Crystal record: NaScTi2O6 (R3)

This crystal was modelled from NaScPb2O6 (R3) by replacing Pb by Ti.

Method
VASP relaxed the cell in PBEsol, with PBE PAW potentials (O, Na_pv, Sc_sv, Ti_sv), a 520 eV cutoff, Gaussian smearing of 0.02 eV. A copy was also relaxed with the hybrid HSE06 (VASP) and the machine-learned potential SevenNet-l3i5+D3(BJ).

Computing times, on virtual CPUs of a shared AMD EPYC server
Method | k-points | One run
PBEsol (VASP) | 5×5×5 | not given
r2SCAN (GPAW) | 5×5×5 | 7.6 min on 8 CPUs
TASK (VASP) | 5×5×5 | not given
DD-r2SCANH (VASP) | 3×3×3 | not given
HSE06 (VASP) | 3×3×3 | not given
SevenNet-l3i5+D3(BJ) | n/a | 1 s on 1 CPU
One run is the wall time to compute the 10-atom cell from scratch, at fixed geometry with those k-points, plus any analysis of its bands, orbitals and charges, which differs between methods. One run of DD-r2SCANH (VASP) leaves out the run for its permittivity. Semilocal runs correct the energies, forces and stresses of HSE06 (VASP) for a coarse k-mesh, and a single run's time leaves them out.

A static permittivity above about 25 can be sensitive to the pseudopotential for Ti. Programs then differ by 10 to 40%, and two that agree can share an error. The HSE06 k-mesh is coarse, which can put its gap about 0.05 eV off.

Structure
The crystal is trigonal (R3). Its primitive cell in JSON:
{"lattice_angstrom": [[2.621, 1.5132, 4.5577], [-2.621, 1.5132, 4.5577], [0.0, -3.0265, 4.5577]], "species": ["O", "O", "O", "O", "O", "O", "Na", "Sc", "Ti", "Ti"], "fractional": [[0.1687, 0.5444, 0.9217], [0.5444, 0.9217, 0.1687], [0.9217, 0.1687, 0.5444], [0.4666, 0.0636, 0.6189], [0.0636, 0.6189, 0.4666], [0.6189, 0.4666, 0.0636], [0.0138, 0.0138, 0.0138], [0.4948, 0.4948, 0.4948], [0.7808, 0.7808, 0.7808], [0.2778, 0.2778, 0.2778]]}

Properties
Method | Band gap (eV) | Formation energy (eV/atom) | Volume per atom (Å³) | Mean static permittivity
PBEsol | 3.20 | −3.097 | 10.85 | 34.5
HSE06 | 4.94 | −3.177 | 10.89 | n/a
SevenNet-l3i5+D3(BJ) | n/a | −3.054 | 11.02 | n/a

In PBEsol the gap is indirect; the valence edge is mainly O p; the conduction edge is mainly Ti d.

Stability
At 0 K, PBEsol finds no imaginary vibration at the zone centre.